Relaxed structures: Cu2GeTe3

In Cu2GeTe3, one Cu atom in 10 was replaced by Mg or Co. All runs used one cell of 30 atoms, in which the atoms and the lattice relaxed.

Mg substituting for Cu in Cu2GeTe3 (Cm), 1 in 10, relaxed in r2SCAN:
30
Lattice="-6.5819 -6.3484 2.9611 -6.5816 6.3466 2.9582 -8.7742 0.0011 -5.9163" pbc="T T T"
Te -10.949 0.001 -4.432
Cu -10.92 -2.121 -2.985
Cu -11.045 2.123 -2.991
Cu -15.371 2.135 -2.949
Te -13.158 -2.04 -1.701
Te -17.536 -2.18 -1.594
Te -8.771 -2.201 -1.594
Te -17.549 2.195 -1.602
Te -13.193 2.2 -1.592
Te -13.157 6.211 -1.591
Te -8.95 2.161 -1.486
Ge -17.495 0.007 -0.162
Ge -8.799 -0.058 -0.082
Ge -4.387 -0.045 -0.065
Ge -13.16 0.05 -0.109
Mg -13.164 -4.195 0.042
Cu -8.704 -4.241 -0.031
Cu -13.161 4.197 0.04
Cu -8.787 4.249 0.042
Te -6.546 -4.153 1.346
Te -10.976 4.167 1.377
Te -6.591 4.157 1.359
Te -10.801 -4.182 1.479
Te -15.351 -0.018 1.493
Te -10.977 -0.012 1.513
Te -6.608 0.02 1.496
Cu -6.62 -2.12 2.918
Cu -10.968 -2.097 3.012
Cu -10.95 2.121 2.95
Ge -13.196 0.006 5.743

Mg substituting for Cu in Cu2GeTe3 (Cm), 1 in 10, relaxed in PBEsol:
30
Lattice="-6.5467 -6.2996 2.9282 -6.5467 6.2984 2.926 -8.7269 0.001 -5.8499" pbc="T T T"
Te -10.885 -0.001 -4.364
Cu -10.998 2.107 -2.96
Cu -10.86 -2.106 -2.945
Cu -15.292 2.119 -2.911
Te -13.089 -2.03 -1.708
Te -17.444 -2.179 -1.591
Te -8.721 -2.205 -1.591
Te -17.456 2.199 -1.597
Te -13.128 2.205 -1.586
Te -13.085 6.156 -1.564
Te -8.929 2.161 -1.475
Ge -17.399 0.008 -0.156
Ge -8.757 -0.061 -0.077
Ge -4.362 -0.048 -0.054
Ge -13.09 0.052 -0.105
Cu -8.648 -4.21 -0.028
Cu -13.09 4.17 0.043
Cu -8.739 4.212 0.044
Mg -13.093 -4.158 0.06
Te -6.503 -4.098 1.315
Te -10.916 4.119 1.346
Te -6.557 4.104 1.331
Te -10.718 -4.135 1.462
Te -15.265 -0.02 1.496
Te -10.922 -0.014 1.518
Te -6.577 0.023 1.496
Cu -6.586 -2.101 2.888
Cu -10.888 2.106 2.916
Cu -10.912 -2.085 2.983
Ge -13.125 0.008 5.679

Co substituting for Cu in Cu2GeTe3 (Cm), 1 in 10, spin-polarized, relaxed in r2SCAN:
30
Lattice="-6.442 -6.3376 2.9783 -6.4414 6.3244 2.9513 -8.5861 0.0123 -5.9233" pbc="T T T"
Te -10.707 0.012 -4.405
Te -6.437 0.043 -4.339
Cu -10.701 -2.122 -2.988
Cu -15.014 2.123 -2.967
Cu -10.716 2.133 -2.963
Te -17.187 -2.186 -1.568
Te -8.584 -2.201 -1.568
Te -12.882 -2.149 -1.643
Te -17.172 2.173 -1.597
Te -12.866 2.193 -1.586
Te -8.55 2.176 -1.599
Ge -17.196 0.005 -0.131
Ge -12.888 0.013 -0.139
Ge -8.597 -0.014 -0.138
Ge -4.281 -0.023 -0.142
Cu -8.61 -4.225 0.012
Co -12.881 -4.112 -0.045
Cu -12.879 4.211 0.006
Cu -8.578 4.205 -0.013
Te -10.769 -4.168 1.381
Te -6.46 -4.158 1.389
Te -10.725 4.119 1.37
Te -6.439 4.144 1.389
Te -15.041 -0.016 1.514
Te -10.756 -0.018 1.525
Te -6.439 -0.003 1.503
Cu -6.478 -2.122 2.941
Cu -10.745 -2.139 2.965
Cu -10.747 2.104 2.965
Ge -12.863 -0.007 5.801

Co substituting for Cu in Cu2GeTe3 (Cm), 1 in 10, spin-polarized, relaxed in PBEsol:
30
Lattice="-6.3452 -6.2849 2.9395 -6.3418 6.2776 2.9311 -8.4683 0.0017 -5.8927" pbc="T T T"
Te -10.568 -0.006 -4.354
Te -6.346 0.071 -4.225
Cu -10.58 -2.13 -2.974
Cu -10.548 2.115 -2.965
Te -8.381 2.232 -1.657
Te -12.702 -2.29 -1.597
Te -16.924 -2.196 -1.608
Te -8.479 -2.182 -1.577
Te -16.922 2.161 -1.612
Te -12.67 2.204 -1.6
Ge -12.693 -0.023 -0.196
Ge -8.473 0.032 -0.162
Ge -4.211 0.015 -0.167
Ge -16.959 -0.008 -0.14
Co -12.69 -4.154 -0.04
Cu -8.499 -4.176 -0.013
Cu -12.69 4.17 0.002
Cu -8.455 4.188 -0.032
Te -10.661 -4.061 1.295
Te -6.384 -4.119 1.365
Te -10.563 4.074 1.353
Te -6.349 4.081 1.357
Te -14.806 0.003 1.491
Te -10.61 -0.005 1.513
Te -6.334 -0.011 1.503
Cu -10.581 -2.111 2.924
Cu -6.342 -2.115 2.91
Cu -10.593 2.091 2.94
Cu -6.318 2.089 2.918
Ge -12.65 -0.023 5.766
